Relaxed structures: CaGa2As2O7

One point defect at a time was put into CaGa2As2O7: O vacancy (2-fold site); As vacancy; O interstitial. The perfect cell has 36 atoms. Its lattice was held, and the atoms relaxed.

CaGa2As2O7 (R32), relaxed in r2SCAN:
{"group": "R32", "cell": {"a": 5.174, "c": 23.585}, "sites": [["As", "6c", 0, 0, 0.2317], ["Ca", "3a", 0, 0, 0], ["Ga", "6c", 0, 0, 0.425], ["O", "3b", 0, 0, 0.5], ["O", "18f", 0.023, 0.3828, 0.937]]}

CaGa2As2O7 (R32), relaxed in r2SCAN+D4:
{"group": "R32", "cell": {"a": 5.158, "c": 23.423}, "sites": [["As", "6c", 0, 0, 0.2313], ["Ca", "3a", 0, 0, 0], ["Ga", "6c", 0, 0, 0.4247], ["O", "3b", 0, 0, 0.5], ["O", "18f", 0.0238, 0.3816, 0.937]]}

A neutral O vacancy (2-fold site) in CaGa2As2O7 (R32), 36-atom cell, relaxed in r2SCAN:
35
Lattice="0 -2.9873 7.8616 -7.7613 4.481 0 -7.7613 -4.481 0" pbc="T T T"
Ca -15.413 0 0
Ca -10.413 0 0
Ca -5.194 0 0
O -6.097 -1.789 1.394
O -11.4 1.652 1.427
O -8.853 -2.831 1.471
O -8.396 0.133 1.484
O -3.278 0.122 1.494
O -8.609 2.797 1.507
O -11.272 -1.668 1.731
O -13.566 0.03 1.671
O -6.171 1.638 1.737
Ga -7.773 -1.485 2.158
Ga -2.58 -1.473 2.156
As -10.346 -3.006 2.447
As -5.155 -2.955 2.387
As -7.791 1.512 2.462
Ga -12.935 -1.494 2.641
O -7.657 -1.494 3.931
O -2.632 -1.494 3.931
Ga -12.935 -1.493 5.221
As -7.791 -4.499 5.4
As -10.346 0.018 5.414
As -5.155 -0.033 5.474
Ga -7.773 -1.503 5.703
Ga -2.58 -1.515 5.705
O -6.171 -4.625 6.124
O -11.272 -1.319 6.131
O -13.566 -3.017 6.19
O -8.609 -5.784 6.355
O -11.4 -4.64 6.434
O -8.396 -3.12 6.377
O -3.278 -3.11 6.367
O -8.853 -0.157 6.391
O -6.097 -1.198 6.467

A neutral O vacancy (2-fold site) in CaGa2As2O7 (R32), 36-atom cell, relaxed in PBEsol:
35
Lattice="0 -2.9848 7.8655 -7.7548 4.4772 0 -7.7548 -4.4772 0" pbc="T T T"
Ca -15.403 0 0
Ca -10.402 0 0
Ca -5.19 0 0
O -6.087 -1.777 1.374
O -11.381 1.637 1.414
O -8.836 -2.843 1.472
O -8.411 0.128 1.485
O -3.292 0.12 1.487
O -8.597 2.808 1.5
O -11.258 -1.651 1.731
O -13.576 0.027 1.668
O -6.158 1.618 1.741
Ga -7.764 -1.484 2.158
Ga -2.579 -1.474 2.151
As -5.152 -2.949 2.386
As -10.341 -3.006 2.453
As -7.788 1.511 2.47
Ga -12.928 -1.492 2.643
O -7.571 -1.492 3.933
O -2.648 -1.492 3.933
Ga -12.928 -1.493 5.223
As -7.788 -4.496 5.396
As -10.341 0.021 5.412
As -5.152 -0.036 5.479
Ga -7.764 -1.5 5.707
Ga -2.579 -1.511 5.714
O -6.158 -4.603 6.124
O -11.258 -1.334 6.134
O -13.576 -3.012 6.197
O -8.597 -5.793 6.365
O -8.411 -3.113 6.381
O -3.292 -3.105 6.379
O -8.836 -0.141 6.394
O -11.381 -4.622 6.452
O -6.087 -1.208 6.492

A neutral O vacancy (2-fold site) in CaGa2As2O7 (R32), 36-atom cell, relaxed in r2SCAN+D4:
35
Lattice="0 -2.9777 7.8078 -7.7363 4.4666 0 -7.7363 -4.4666 0" pbc="T T T"
Ca -15.356 0 0
Ca -10.383 0 0
Ca -5.182 0 0
O -6.075 -1.783 1.376
O -11.363 1.643 1.413
O -8.824 -2.831 1.458
O -8.379 0.136 1.473
O -3.276 0.126 1.483
O -8.573 2.794 1.498
O -11.229 -1.655 1.722
O -13.528 0.029 1.66
O -6.147 1.621 1.73
Ga -7.75 -1.48 2.135
Ga -2.57 -1.466 2.132
As -10.313 -2.996 2.439
As -5.139 -2.944 2.376
As -7.766 1.506 2.455
Ga -12.893 -1.49 2.624
O -7.622 -1.489 3.904
O -2.627 -1.489 3.904
Ga -12.893 -1.488 5.183
As -7.766 -4.484 5.352
As -10.313 0.019 5.368
As -5.139 -0.034 5.431
Ga -7.75 -1.498 5.673
Ga -2.57 -1.511 5.675
O -6.147 -4.599 6.078
O -13.528 -3.007 6.148
O -11.229 -1.323 6.086
O -8.573 -5.771 6.31
O -8.379 -3.113 6.335
O -3.276 -3.104 6.324
O -8.824 -0.147 6.35
O -11.363 -4.621 6.395
O -6.075 -1.195 6.431

A neutral O vacancy (2-fold site) in CaGa2As2O7 (R32), 36-atom cell, relaxed in HSE06:
35
Lattice="0 -2.9943 7.9115 -7.7795 4.4915 0 -7.7795 -4.4915 0" pbc="T T T"
Ca -15.46 0 0
Ca -10.439 0 0
Ca -5.195 0 0
O -6.109 -1.793 1.42
O -11.43 1.66 1.447
O -8.876 -2.826 1.492
O -8.404 0.13 1.503
O -3.271 0.119 1.509
O -8.641 2.791 1.518
O -11.304 -1.686 1.74
O -13.592 0.037 1.684
O -6.196 1.656 1.744
Ga -7.787 -1.487 2.183
Ga -2.588 -1.479 2.181
As -10.371 -3.013 2.45
As -5.167 -2.962 2.392
As -7.81 1.517 2.461
Ga -12.967 -1.496 2.647
O -7.683 -1.497 3.956
O -2.63 -1.497 3.956
Ga -12.967 -1.498 5.264
As -7.81 -4.512 5.451
As -10.371 0.018 5.462
As -5.167 -0.032 5.519
Ga -7.787 -1.507 5.728
Ga -2.588 -1.516 5.73
O -6.196 -4.651 6.167
O -13.592 -3.031 6.228
O -11.304 -1.308 6.172
O -8.641 -5.786 6.394
O -8.404 -3.125 6.409
O -3.271 -3.114 6.402
O -8.876 -0.168 6.419
O -11.43 -4.655 6.465
O -6.109 -1.202 6.491

A neutral As vacancy in CaGa2As2O7 (R32), 36-atom cell, spin-polarized, relaxed in r2SCAN:
35
Lattice="0 -2.9873 7.8616 -7.7613 4.481 0 -7.7613 -4.481 0" pbc="T T T"
Ca -10.363 0.153 0.014
Ca -7.876 4.404 0.007
O -6.044 -1.738 1.428
O -6.28 1.643 1.398
O -8.82 -2.86 1.501
O -11.236 -1.675 1.497
O -13.609 0.089 1.485
O -8.45 0.107 1.476
O -3.264 0.138 1.542
O -11.393 1.646 1.581
O -8.692 2.789 1.619
Ga -7.75 -1.487 2.131
Ga -12.967 -1.515 2.163
Ga -2.633 -1.442 2.305
As -5.215 -2.986 2.402
As -10.358 -2.933 2.417
As -7.757 1.471 2.402
O -12.99 -1.825 3.919
O -7.51 -1.358 3.897
O -2.924 -1.264 4.051
As -10.355 0 5.522
Ga -7.764 -1.775 5.609
Ga -13.201 -1.369 5.633
Ga -2.322 -1.349 5.735
As -5.136 -0.012 5.669
O -6.211 -4.31 6.21
O -8.731 -3.192 6.222
O -8.367 -5.947 6.28
O -13.625 -3.087 6.398
O -3.002 -3.003 6.447
O -6.044 -1.329 6.356
O -11.448 -1.123 6.392
O -8.85 -0.408 6.411
O -11.371 -4.607 6.498
Ca -5.08 -3.057 7.836

A neutral As vacancy in CaGa2As2O7 (R32), 36-atom cell, spin-polarized, relaxed in PBEsol:
35
Lattice="0 -2.9848 7.8655 -7.7548 4.4772 0 -7.7548 -4.4772 0" pbc="T T T"
Ca -7.843 4.411 0.009
O -6.036 -1.737 1.413
O -6.262 1.617 1.401
O -8.791 -2.88 1.531
O -11.219 -1.666 1.495
O -13.621 0.076 1.522
O -8.46 0.093 1.486
O -3.263 0.127 1.493
O -11.369 1.616 1.567
O -8.671 2.794 1.61
Ga -12.952 -1.529 2.178
Ga -7.735 -1.489 2.152
Ga -2.63 -1.448 2.281
As -10.36 -2.954 2.412
As -5.201 -2.978 2.408
As -7.747 1.462 2.409
O -12.962 -1.899 3.935
O -7.431 -1.307 3.914
O -2.959 -1.218 4.026
As -10.349 -0.002 5.514
Ga -7.741 -1.753 5.628
Ga -13.186 -1.381 5.647
As -5.148 0.006 5.629
Ga -2.363 -1.334 5.723
O -6.188 -4.313 6.217
O -8.416 -5.954 6.311
O -8.705 -3.155 6.253
O -13.627 -3.072 6.436
O -3.061 -2.996 6.413
O -6.04 -1.313 6.394
O -11.417 -1.147 6.395
O -8.828 -0.353 6.409
O -11.369 -4.582 6.502
Ca -5.106 -3.042 7.814
Ca -10.341 -2.862 7.857

A neutral As vacancy in CaGa2As2O7 (R32), 36-atom cell, spin-polarized, relaxed in r2SCAN+D4:
35
Lattice="0 -2.9777 7.8078 -7.7363 4.4666 0 -7.7363 -4.4666 0" pbc="T T T"
Ca -10.333 0.183 0.004
O -6.018 -1.725 1.401
O -8.43 0.113 1.447
O -6.264 1.641 1.375
O -8.8 -2.855 1.456
O -11.196 -1.651 1.494
O -13.58 0.095 1.48
O -3.276 0.146 1.556
O -11.354 1.637 1.589
O -8.666 2.792 1.632
Ga -12.929 -1.507 2.146
Ga -7.73 -1.485 2.085
Ga -2.632 -1.43 2.311
As -5.208 -2.969 2.396
As -10.319 -2.912 2.407
As -7.73 1.461 2.391
O -12.954 -1.833 3.899
O -7.509 -1.373 3.853
O -2.934 -1.254 4.054
As -10.314 0.003 5.496
Ga -7.73 -1.828 5.559
Ga -13.202 -1.351 5.601
As -5.105 -0.012 5.624
Ga -2.271 -1.309 5.717
O -6.223 -4.254 6.135
O -8.716 -3.249 6.145
O -8.27 -5.922 6.195
O -6.01 -1.342 6.291
O -13.585 -3.084 6.362
O -2.913 -2.979 6.444
O -11.451 -1.076 6.369
O -8.828 -0.476 6.385
O -11.327 -4.585 6.477
Ca -5.041 -3.047 7.77
Ca -7.863 1.386 7.805

A neutral As vacancy in CaGa2As2O7 (R32), 36-atom cell, spin-polarized, relaxed in HSE06 (doubtful):
35
Lattice="0 -2.9943 7.9115 -7.7795 4.4915 0 -7.7795 -4.4915 0" pbc="T T T"
Ca -5.084 -0.088 0.005
Ca -0.135 -0.02 0.004
Ca -10.419 0.125 0.069
O -6.075 -1.761 1.422
O -6.299 1.646 1.401
O -11.27 -1.696 1.524
O -13.612 0.088 1.478
O -8.466 0.1 1.47
O -8.851 -2.873 1.594
O -3.267 0.132 1.578
O -11.428 1.668 1.597
O -8.725 2.774 1.607
Ga -7.771 -1.486 2.146
Ga -13.007 -1.523 2.167
Ga -2.628 -1.449 2.339
As -5.233 -2.994 2.395
As -7.782 1.475 2.386
As -10.405 -2.947 2.459
O -13.041 -1.814 3.921
O -7.473 -1.308 3.898
O -2.87 -1.286 4.091
As -10.421 -0.004 5.549
Ga -7.782 -1.634 5.606
Ga -13.196 -1.427 5.643
Ga -2.265 -1.426 5.772
As -5.094 -0.05 5.75
O -6.23 -4.388 6.24
O -8.811 -3.016 6.247
O -8.402 -5.945 6.432
O -13.625 -3.134 6.404
O -3.108 -3.041 6.448
O -6.045 -1.349 6.372
O -11.463 -1.171 6.412
O -8.885 -0.33 6.411
O -11.364 -4.658 6.543

A neutral O interstitial in CaGa2As2O7 (R32), 36-atom cell, relaxed in r2SCAN:
37
Lattice="0 -2.9873 7.8616 -7.7613 4.481 0 -7.7613 -4.481 0" pbc="T T T"
O -11.257 -1.75 1.433
O -3.18 0.084 1.368
O -8.803 -2.816 1.454
O -13.635 0.104 1.55
O -11.391 1.572 1.53
O -6.025 -1.694 1.556
O -8.444 0.083 1.62
O -6.193 1.59 1.601
O -8.623 2.777 1.561
Ga -12.908 -1.462 2.229
Ga -2.623 -1.494 2.174
As -10.351 -3.004 2.34
Ga -7.736 -1.533 2.263
As -7.757 1.497 2.328
As -5.168 -2.993 2.46
O -2.833 -1.271 3.908
O -7.768 -1.779 4.008
O -12.652 -1.359 3.969
O -7.766 1.535 3.952
As -7.79 -4.466 5.501
As -10.323 -0.043 5.479
As -5.191 0.007 5.5
Ga -2.6 -1.496 5.647
Ga -12.934 -1.491 5.711
Ga -7.763 -1.495 5.758
O -3.269 -3.097 6.297
O -8.683 -5.74 6.386
O -11.409 -4.615 6.385
O -6.249 -4.63 6.409
O -13.566 -3.071 6.436
O -11.231 -1.25 6.444
O -8.411 -3.093 6.481
O -6.057 -1.254 6.451
O -8.816 -0.142 6.459
Ca -7.762 -7.408 7.826
Ca -10.392 -3.025 7.844
Ca -5.133 -3.021 7.827

A neutral O interstitial in CaGa2As2O7 (R32), 36-atom cell, relaxed in PBEsol:
37
Lattice="0 -2.9848 7.8655 -7.7548 4.4772 0 -7.7548 -4.4772 0" pbc="T T T"
O -3.18 0.076 1.331
O -8.785 -2.819 1.434
O -11.248 -1.74 1.415
O -11.369 1.545 1.546
O -6.007 -1.675 1.562
O -13.648 0.102 1.565
O -8.451 0.076 1.628
O -6.174 1.577 1.608
O -8.615 2.785 1.553
Ga -12.892 -1.457 2.24
Ga -2.627 -1.492 2.172
As -10.343 -3.007 2.328
Ga -7.726 -1.539 2.27
As -7.75 1.497 2.333
As -5.165 -2.991 2.481
O -2.875 -1.183 3.9
O -7.767 -1.857 4.014
O -12.557 -1.339 3.978
O -7.764 1.545 3.968
As -7.79 -4.457 5.498
As -10.315 -0.057 5.472
As -5.188 0.007 5.503
Ga -2.601 -1.492 5.633
Ga -12.922 -1.487 5.717
Ga -7.758 -1.498 5.763
O -3.292 -3.094 6.269
O -8.675 -5.754 6.384
O -11.393 -4.602 6.397
O -6.238 -4.612 6.415
O -13.571 -3.062 6.448
O -8.422 -3.09 6.5
O -11.219 -1.255 6.472
O -6.047 -1.268 6.462
O -8.797 -0.128 6.464
Ca -7.758 -7.4 7.827
Ca -10.386 -3.026 7.849
Ca -5.124 -3.02 7.821

A neutral O interstitial in CaGa2As2O7 (R32), 36-atom cell, relaxed in r2SCAN+D4:
37
Lattice="0 -2.9777 7.8078 -7.7363 4.4666 0 -7.7363 -4.4666 0" pbc="T T T"
O -3.17 0.084 1.344
O -8.773 -2.812 1.44
O -11.217 -1.743 1.417
O -13.604 0.108 1.546
O -11.353 1.552 1.524
O -8.586 2.774 1.548
O -5.995 -1.68 1.551
O -8.427 0.085 1.613
O -6.169 1.572 1.596
Ga -2.615 -1.491 2.145
Ga -12.866 -1.456 2.207
Ga -7.709 -1.529 2.242
As -10.318 -2.997 2.327
As -7.731 1.492 2.321
As -5.151 -2.984 2.459
O -12.601 -1.349 3.943
O -2.827 -1.252 3.873
O -7.744 1.533 3.945
O -7.744 -1.783 3.982
As -10.289 -0.047 5.428
As -7.766 -4.451 5.455
As -5.176 0.009 5.453
Ga -2.593 -1.492 5.607
Ga -12.892 -1.486 5.681
Ga -7.738 -1.489 5.728
O -3.273 -3.091 6.238
O -8.653 -5.725 6.342
O -11.37 -4.592 6.337
O -6.229 -4.609 6.369
O -13.528 -3.063 6.396
O -8.389 -3.085 6.442
O -6.032 -1.252 6.41
O -11.189 -1.25 6.403
O -8.789 -0.133 6.418
Ca -7.738 -7.384 7.774
Ca -10.355 -3.018 7.791
Ca -5.118 -3.009 7.772

A neutral O interstitial in CaGa2As2O7 (R32), 36-atom cell, relaxed in HSE06:
37
Lattice="0 -2.9943 7.9115 -7.7795 4.4915 0 -7.7795 -4.4915 0" pbc="T T T"
O -3.19 0.085 1.4
O -8.83 -2.82 1.472
O -11.285 -1.758 1.452
O -11.424 1.595 1.543
O -6.052 -1.711 1.566
O -13.649 0.102 1.557
O -8.445 0.082 1.632
O -6.218 1.615 1.608
O -8.659 2.771 1.578
Ga -2.634 -1.493 2.208
As -10.375 -3.008 2.346
Ga -12.936 -1.464 2.252
Ga -7.758 -1.541 2.286
As -7.776 1.501 2.328
As -5.182 -3 2.455
O -2.84 -1.289 3.944
O -7.78 1.537 3.946
O -7.789 -1.778 4.032
O -12.686 -1.365 3.992
As -10.346 -0.04 5.534
As -5.2 0.006 5.55
As -7.807 -4.474 5.551
Ga -12.962 -1.494 5.735
Ga -2.606 -1.497 5.685
Ga -7.779 -1.503 5.783
O -8.705 -5.744 6.424
O -11.44 -4.633 6.429
O -6.263 -4.648 6.44
O -3.256 -3.102 6.35
O -13.588 -3.077 6.466
O -8.421 -3.099 6.517
O -6.075 -1.252 6.481
O -11.264 -1.246 6.479
O -8.837 -0.155 6.493
Ca -7.777 -7.421 7.869
Ca -10.423 -3.03 7.891
Ca -5.141 -3.032 7.874
